Cd5Hg2S6Se (Imm2)

The starting structure is that of CdS (F-43m), with 2/7 of the Cd replaced by Hg and 1/7 of the S replaced by Se in one ordered arrangement.

Our DFT code relaxed the cell in HSE06, with our DFT code's soft PAW datasets, plane waves to 420 eV, Gaussian smearing of 0.02 eV, and energies, forces and stresses corrected to twice the k-points along each axis by r2SCAN's change. A copy was also relaxed with r2SCAN (our DFT code).

Computing times, on virtual CPUs of a shared AMD EPYC server
Method | k-points | One run
HSE06 (our DFT code) | 3×3×3 | 89 s on 2 CPUs
r2SCAN (our DFT code) | 6×6×6 | 1.9 min on 2 CPUs
r2SCAN-L (VASP) | 6×6×6 | not given
TPSS (VASP) | 6×6×6 | not given
One run is the wall time to compute the 14-atom cell from scratch, at fixed geometry with those k-points, plus any analysis of its bands, orbitals and charges, which differs between methods. Semilocal runs correct the energies, forces and stresses of HSE06 (our DFT code) for a coarse k-mesh, and a single run's time leaves them out.

Spin-orbit coupling is left out of the properties listed below, though the crystal holds Hg. The formation energy's elemental references include the S8 molecule. The HSE06 k-mesh is coarse, which can put its gap about 0.1 eV off.

data_Cd5Hg2S6Se
_symmetry_space_group_name_H-M 'Imm2'
_symmetry_Int_Tables_number 44
_cell_length_a 4.196
_cell_length_b 4.196
_cell_length_c 41.512
_cell_angle_alpha 90
_cell_angle_beta 90
_cell_angle_gamma 90
loop_
_atom_site_label
_atom_site_fract_x
_atom_site_fract_y
_atom_site_fract_z
S1 0.5 0 0.1068
S2 0 0.5 0.1768
S3 0.5 0 0.247
S4 0.5 0 0.3955
S5 0 0.5 0.4667
S6 0 0.5 0.0367
Se1 0 0.5 0.3207
Cd1 0 0 0.0016
Cd2 0 0 0.5717
Cd3 0 0 0.1418
Cd4 0 0 0.7118
Cd5 0 0 0.2821
Hg1 0 0 0.8598
Hg2 0 0 0.4311

Band gap (eV): HSE06 gives 1.19, r2SCAN gives 0.67
Formation energy (eV/atom): HSE06 gives −0.633, r2SCAN gives −0.648
Volume per atom (Å³): HSE06 gives 26.10, r2SCAN gives 26.04

In HSE06 the gap is direct. PBEsol in our DFT code disagrees on the band gap, giving 0.25 eV. Local-orbital vdW-DF-C09 in the program SIESTA disagrees on the band gap, giving 0.37 eV. The hybrid DD-r2SCANH+SOC in our DFT code has no result, as it needs a permittivity, and no sound one was reached.

At 0 K, HSE06 finds no imaginary vibration at the zone centre.